Relaxed structures: BaAgZn2Ga

Hydrostatic pressure was applied to BaAgZn2Ga. The atoms and the lattice relaxed at each pressure.

BaAgZn2Ga (Imm2), relaxed in vdW-DF2 (VASP):
{"group": "Imm2", "cell": {"a": 5.017, "b": 5.089, "c": 10.372}, "sites": [["Ag", "2b", 0, 0.5, 0.7469], ["Ba", "2a", 0, 0, 0.9999], ["Ga", "2a", 0, 0, 0.6305], ["Zn", "2a", 0, 0, 0.3722], ["Zn", "2b", 0, 0.5, 0.2466]]}

BaAgZn2Ga (Imm2), relaxed in r2SCAN+SOC (our DFT code):
{"group": "Imm2", "cell": {"a": 4.682, "b": 4.753, "c": 10.152}, "sites": [["Ag", "2b", 0, 0.5, 0.7464], ["Ba", "2a", 0, 0, 0.0002], ["Ga", "2a", 0, 0, 0.6296], ["Zn", "2a", 0, 0, 0.3726], ["Zn", "2b", 0, 0.5, 0.2472]]}

BaAgZn2Ga (Imm2), relaxed in HSE06 (our DFT code):
{"group": "Imm2", "cell": {"a": 4.746, "b": 4.823, "c": 10.188}, "sites": [["Ag", "2b", 0, 0.5, 0.7451], ["Ba", "2a", 0, 0, 0.0006], ["Ga", "2a", 0, 0, 0.6303], ["Zn", "2a", 0, 0, 0.3744], ["Zn", "2b", 0, 0.5, 0.2457]]}

BaAgZn2Ga (Imm2), relaxed in HSEsol+SOC (our DFT code):
{"group": "Imm2", "cell": {"a": 4.67, "b": 4.74, "c": 10.035}, "sites": [["Ag", "2b", 0, 0.5, 0.7456], ["Ba", "2a", 0, 0, 0.0006], ["Ga", "2a", 0, 0, 0.6299], ["Zn", "2a", 0, 0, 0.3738], ["Zn", "2b", 0, 0.5, 0.2462]]}

BaAgZn2Ga (Imm2), relaxed in LDA (SIESTA):
{"group": "Imm2", "cell": {"a": 4.537, "b": 4.551, "c": 10.088}, "sites": [["Ag", "2b", 0, 0.5, 0.7478], ["Ba", "2a", 0, 0, 0.0009], ["Ga", "2a", 0, 0, 0.6252], ["Zn", "2a", 0, 0, 0.371], ["Zn", "2b", 0, 0.5, 0.2512]]}

BaAgZn2Ga (Imm2), at 1 GPa, relaxed in r2SCAN (our DFT code):
{"group": "Imm2", "cell": {"a": 4.659, "b": 4.727, "c": 10.08}, "sites": [["Ag", "2b", 0, 0.5, 0.7465], ["Ba", "2a", 0, 0, 0.0001], ["Ga", "2a", 0, 0, 0.6291], ["Zn", "2a", 0, 0, 0.3728], ["Zn", "2b", 0, 0.5, 0.2475]]}

BaAgZn2Ga (Imm2), at 1 GPa, relaxed in PBEsol (our DFT code):
{"group": "Imm2", "cell": {"a": 4.61, "b": 4.658, "c": 9.977}, "sites": [["Ag", "2b", 0, 0.5, 0.7468], ["Ba", "2a", 0, 0, 0], ["Ga", "2a", 0, 0, 0.6281], ["Zn", "2a", 0, 0, 0.3728], ["Zn", "2b", 0, 0.5, 0.2485]]}

BaAgZn2Ga (Imm2), at 1 GPa, relaxed in vdW-DF2 (VASP):
{"group": "Imm2", "cell": {"a": 4.946, "b": 5.018, "c": 10.331}, "sites": [["Ag", "2b", 0, 0.5, 0.7468], ["Ba", "2a", 0, 0, 0.9998], ["Ga", "2a", 0, 0, 0.6293], ["Zn", "2a", 0, 0, 0.3729], ["Zn", "2b", 0, 0.5, 0.2472]]}

BaAgZn2Ga (Imm2), at 1 GPa, relaxed in r2SCAN+SOC (our DFT code):
{"group": "Imm2", "cell": {"a": 4.655, "b": 4.724, "c": 10.085}, "sites": [["Ag", "2b", 0, 0.5, 0.7465], ["Ba", "2a", 0, 0, 0.0001], ["Ga", "2a", 0, 0, 0.6292], ["Zn", "2a", 0, 0, 0.3728], ["Zn", "2b", 0, 0.5, 0.2474]]}

BaAgZn2Ga (Imm2), at 1 GPa, relaxed in HSE06 (our DFT code):
{"group": "Imm2", "cell": {"a": 4.715, "b": 4.788, "c": 10.121}, "sites": [["Ag", "2b", 0, 0.5, 0.7454], ["Ba", "2a", 0, 0, 0.0005], ["Ga", "2a", 0, 0, 0.6298], ["Zn", "2a", 0, 0, 0.3746], ["Zn", "2b", 0, 0.5, 0.2459]]}

BaAgZn2Ga (Imm2), at 1 GPa, relaxed in HSEsol+SOC (our DFT code):
{"group": "Imm2", "cell": {"a": 4.644, "b": 4.712, "c": 9.972}, "sites": [["Ag", "2b", 0, 0.5, 0.7458], ["Ba", "2a", 0, 0, 0.0005], ["Ga", "2a", 0, 0, 0.6295], ["Zn", "2a", 0, 0, 0.3739], ["Zn", "2b", 0, 0.5, 0.2464]]}

BaAgZn2Ga (Imm2), at 1 GPa, relaxed in LDA (SIESTA):
{"group": "Imm2", "cell": {"a": 4.515, "b": 4.53, "c": 10.036}, "sites": [["Ag", "2b", 0, 0.5, 0.7479], ["Ba", "2a", 0, 0, 0.0008], ["Ga", "2a", 0, 0, 0.6248], ["Zn", "2a", 0, 0, 0.3714], ["Zn", "2b", 0, 0.5, 0.2512]]}

BaAgZn2Ga (Imm2), at 2 GPa, relaxed in r2SCAN (our DFT code):
{"group": "Imm2", "cell": {"a": 4.634, "b": 4.7, "c": 10.019}, "sites": [["Ag", "2b", 0, 0.5, 0.7467], ["Ba", "2a", 0, 0, 0], ["Ga", "2a", 0, 0, 0.6287], ["Zn", "2a", 0, 0, 0.373], ["Zn", "2b", 0, 0.5, 0.2476]]}

BaAgZn2Ga (Imm2), at 2 GPa, relaxed in PBEsol (our DFT code):
{"group": "Imm2", "cell": {"a": 4.585, "b": 4.632, "c": 9.924}, "sites": [["Ag", "2b", 0, 0.5, 0.7469], ["Ba", "2a", 0, 0, 0.9999], ["Ga", "2a", 0, 0, 0.6277], ["Zn", "2a", 0, 0, 0.373], ["Zn", "2b", 0, 0.5, 0.2486]]}

BaAgZn2Ga (Imm2), at 2 GPa, relaxed in vdW-DF2 (VASP):
{"group": "Imm2", "cell": {"a": 4.893, "b": 4.963, "c": 10.28}, "sites": [["Ag", "2b", 0, 0.5, 0.7469], ["Ba", "2a", 0, 0, 0.9998], ["Ga", "2a", 0, 0, 0.6286], ["Zn", "2a", 0, 0, 0.3734], ["Zn", "2b", 0, 0.5, 0.2475]]}

BaAgZn2Ga (Imm2), at 2 GPa, relaxed in r2SCAN+SOC (our DFT code):
{"group": "Imm2", "cell": {"a": 4.631, "b": 4.698, "c": 10.025}, "sites": [["Ag", "2b", 0, 0.5, 0.7467], ["Ba", "2a", 0, 0, 0], ["Ga", "2a", 0, 0, 0.6288], ["Zn", "2a", 0, 0, 0.373], ["Zn", "2b", 0, 0.5, 0.2475]]}

BaAgZn2Ga (Imm2), at 2 GPa, relaxed in HSE06 (our DFT code):
{"group": "Imm2", "cell": {"a": 4.687, "b": 4.759, "c": 10.051}, "sites": [["Ag", "2b", 0, 0.5, 0.7455], ["Ba", "2a", 0, 0, 0.0004], ["Ga", "2a", 0, 0, 0.6295], ["Zn", "2a", 0, 0, 0.3746], ["Zn", "2b", 0, 0.5, 0.2461]]}

BaAgZn2Ga (Imm2), at 2 GPa, relaxed in HSEsol+SOC (our DFT code):
{"group": "Imm2", "cell": {"a": 4.619, "b": 4.685, "c": 9.918}, "sites": [["Ag", "2b", 0, 0.5, 0.7459], ["Ba", "2a", 0, 0, 0.0004], ["Ga", "2a", 0, 0, 0.6292], ["Zn", "2a", 0, 0, 0.374], ["Zn", "2b", 0, 0.5, 0.2466]]}

BaAgZn2Ga (Imm2), at 2 GPa, relaxed in LDA (SIESTA):
{"group": "Imm2", "cell": {"a": 4.496, "b": 4.511, "c": 9.987}, "sites": [["Ag", "2b", 0, 0.5, 0.7478], ["Ba", "2a", 0, 0, 0.0007], ["Ga", "2a", 0, 0, 0.6247], ["Zn", "2a", 0, 0, 0.3718], ["Zn", "2b", 0, 0.5, 0.2511]]}

BaAgZn2Ga (Imm2), at 3 GPa, relaxed in r2SCAN (our DFT code):
{"group": "Imm2", "cell": {"a": 4.612, "b": 4.676, "c": 9.963}, "sites": [["Ag", "2b", 0, 0.5, 0.7468], ["Ba", "2a", 0, 0, 0.9999], ["Ga", "2a", 0, 0, 0.6284], ["Zn", "2a", 0, 0, 0.3731], ["Zn", "2b", 0, 0.5, 0.248]]}

BaAgZn2Ga (Imm2), at 3 GPa, relaxed in PBEsol (our DFT code):
{"group": "Imm2", "cell": {"a": 4.562, "b": 4.608, "c": 9.877}, "sites": [["Ag", "2b", 0, 0.5, 0.747], ["Ba", "2a", 0, 0, 0.9999], ["Ga", "2a", 0, 0, 0.6274], ["Zn", "2a", 0, 0, 0.3732], ["Zn", "2b", 0, 0.5, 0.2487]]}

BaAgZn2Ga (Imm2), at 3 GPa, relaxed in vdW-DF2 (VASP):
{"group": "Imm2", "cell": {"a": 4.847, "b": 4.915, "c": 10.232}, "sites": [["Ag", "2b", 0, 0.5, 0.7469], ["Ba", "2a", 0, 0, 0.9998], ["Ga", "2a", 0, 0, 0.628], ["Zn", "2a", 0, 0, 0.3737], ["Zn", "2b", 0, 0.5, 0.2478]]}

BaAgZn2Ga (Imm2), at 3 GPa, relaxed in r2SCAN+SOC (our DFT code):
{"group": "Imm2", "cell": {"a": 4.608, "b": 4.673, "c": 9.971}, "sites": [["Ag", "2b", 0, 0.5, 0.7468], ["Ba", "2a", 0, 0, 0], ["Ga", "2a", 0, 0, 0.6284], ["Zn", "2a", 0, 0, 0.3732], ["Zn", "2b", 0, 0.5, 0.2477]]}

BaAgZn2Ga (Imm2), at 3 GPa, relaxed in HSE06 (our DFT code):
{"group": "Imm2", "cell": {"a": 4.661, "b": 4.73, "c": 9.995}, "sites": [["Ag", "2b", 0, 0.5, 0.7457], ["Ba", "2a", 0, 0, 0.0003], ["Ga", "2a", 0, 0, 0.6291], ["Zn", "2a", 0, 0, 0.3746], ["Zn", "2b", 0, 0.5, 0.2463]]}

BaAgZn2Ga (Imm2), at 3 GPa, relaxed in HSEsol+SOC (our DFT code):
{"group": "Imm2", "cell": {"a": 4.596, "b": 4.66, "c": 9.867}, "sites": [["Ag", "2b", 0, 0.5, 0.7461], ["Ba", "2a", 0, 0, 0.0003], ["Ga", "2a", 0, 0, 0.6288], ["Zn", "2a", 0, 0, 0.3741], ["Zn", "2b", 0, 0.5, 0.2468]]}

BaAgZn2Ga (Imm2), at 3 GPa, relaxed in LDA (SIESTA):
{"group": "Imm2", "cell": {"a": 4.476, "b": 4.493, "c": 9.946}, "sites": [["Ag", "2b", 0, 0.5, 0.7479], ["Ba", "2a", 0, 0, 0.0006], ["Ga", "2a", 0, 0, 0.6245], ["Zn", "2a", 0, 0, 0.3722], ["Zn", "2b", 0, 0.5, 0.2509]]}

BaAgZn2Ga (Imm2), at 4 GPa, relaxed in r2SCAN (our DFT code):
{"group": "Imm2", "cell": {"a": 4.589, "b": 4.652, "c": 9.916}, "sites": [["Ag", "2b", 0, 0.5, 0.7469], ["Ba", "2a", 0, 0, 0.9999], ["Ga", "2a", 0, 0, 0.6281], ["Zn", "2a", 0, 0, 0.3734], ["Zn", "2b", 0, 0.5, 0.2479]]}

BaAgZn2Ga (Imm2), at 4 GPa, relaxed in PBEsol (our DFT code):
{"group": "Imm2", "cell": {"a": 4.54, "b": 4.585, "c": 9.833}, "sites": [["Ag", "2b", 0, 0.5, 0.7471], ["Ba", "2a", 0, 0, 0.9998], ["Ga", "2a", 0, 0, 0.6271], ["Zn", "2a", 0, 0, 0.3734], ["Zn", "2b", 0, 0.5, 0.2487]]}

BaAgZn2Ga (Imm2), at 4 GPa, relaxed in vdW-DF2 (VASP):
{"group": "Imm2", "cell": {"a": 4.807, "b": 4.872, "c": 10.19}, "sites": [["Ag", "2b", 0, 0.5, 0.7469], ["Ba", "2a", 0, 0, 0.9997], ["Ga", "2a", 0, 0, 0.6275], ["Zn", "2a", 0, 0, 0.374], ["Zn", "2b", 0, 0.5, 0.248]]}

BaAgZn2Ga (Imm2), at 4 GPa, relaxed in r2SCAN+SOC (our DFT code):
{"group": "Imm2", "cell": {"a": 4.586, "b": 4.649, "c": 9.922}, "sites": [["Ag", "2b", 0, 0.5, 0.7469], ["Ba", "2a", 0, 0, 0.9999], ["Ga", "2a", 0, 0, 0.6281], ["Zn", "2a", 0, 0, 0.3734], ["Zn", "2b", 0, 0.5, 0.2478]]}

BaAgZn2Ga (Imm2), at 4 GPa, relaxed in HSE06 (our DFT code):
{"group": "Imm2", "cell": {"a": 4.636, "b": 4.703, "c": 9.944}, "sites": [["Ag", "2b", 0, 0.5, 0.7458], ["Ba", "2a", 0, 0, 0.0003], ["Ga", "2a", 0, 0, 0.6288], ["Zn", "2a", 0, 0, 0.3747], ["Zn", "2b", 0, 0.5, 0.2465]]}

BaAgZn2Ga (Imm2), at 4 GPa, relaxed in HSEsol+SOC (our DFT code):
{"group": "Imm2", "cell": {"a": 4.573, "b": 4.636, "c": 9.823}, "sites": [["Ag", "2b", 0, 0.5, 0.7462], ["Ba", "2a", 0, 0, 0.0002], ["Ga", "2a", 0, 0, 0.6285], ["Zn", "2a", 0, 0, 0.3742], ["Zn", "2b", 0, 0.5, 0.2469]]}

BaAgZn2Ga (Imm2), at 4 GPa, relaxed in LDA (SIESTA):
{"group": "Imm2", "cell": {"a": 4.458, "b": 4.475, "c": 9.905}, "sites": [["Ag", "2b", 0, 0.5, 0.748], ["Ba", "2a", 0, 0, 0.0005], ["Ga", "2a", 0, 0, 0.6243], ["Zn", "2a", 0, 0, 0.3725], ["Zn", "2b", 0, 0.5, 0.2508]]}
